Computed properties of Ti3Nb2Ru3 (Cmmm)

This crystal was derived from V5Ru3 (Cmmm) by replacing 40% of the V by Nb in an ordered pattern, then replacing V by Ti.

How was it computed?
The geometry is from r2SCAN (VASP, 500 eV cutoff) under symmetry constraints. Values from PBEsol (VASP) and the machine-learned potential PET-OMat-S follow a separate relaxation.

Computing times, on virtual CPUs of a shared Intel Xeon server
Method | k-points | One run
r2SCAN (VASP) | 7×7×9 | 3 min on 4 CPUs
PBEsol (VASP) | 7×7×9 | 2.6 min on 2 CPUs
PET-OMat-S | n/a | under 1 s on 1 CPU
One run is the wall time to compute the 8-atom cell from scratch, at fixed geometry with those k-points, plus any analysis of its bands, orbitals and charges, which differs between methods.

The density of states is a broadened average over interpolated bands, and can be 20% or more from the value at the Fermi level itself.

Where are the atoms?
data_Ti3Nb2Ru3
_symmetry_space_group_name_H-M 'Cmmm'
_symmetry_Int_Tables_number 65
_cell_length_a 6.275
_cell_length_b 8.746
_cell_length_c 4.499
_cell_angle_alpha 90
_cell_angle_beta 90
_cell_angle_gamma 90
loop_
_atom_site_label
_atom_site_fract_x
_atom_site_fract_y
_atom_site_fract_z
Ti1 0 0 0
Nb1 0.25 0.25 0
Ti2 0.2547 0 0.5
Ru1 0 0.5 0
Ru2 0 0.2486 0.5

What is known of its stability?
At 0 K, PET-OMat-S finds no imaginary vibration in a supercell of 64 atoms.

What does the calculation predict?
Method | Formation energy (eV/atom) | Volume per atom (Å³) | Bulk modulus (GPa) | Density of states at E_F (states/eV per atom)
r2SCAN | −0.476 | 15.43 | n/a | 0.70
PBEsol | −0.427 | 15.04 | n/a | 0.70
PET-OMat-S | −0.405 | 15.69 | 193 | n/a

It has no band gap in r2SCAN, and the states at the Fermi level are mainly Ti d and Ru d.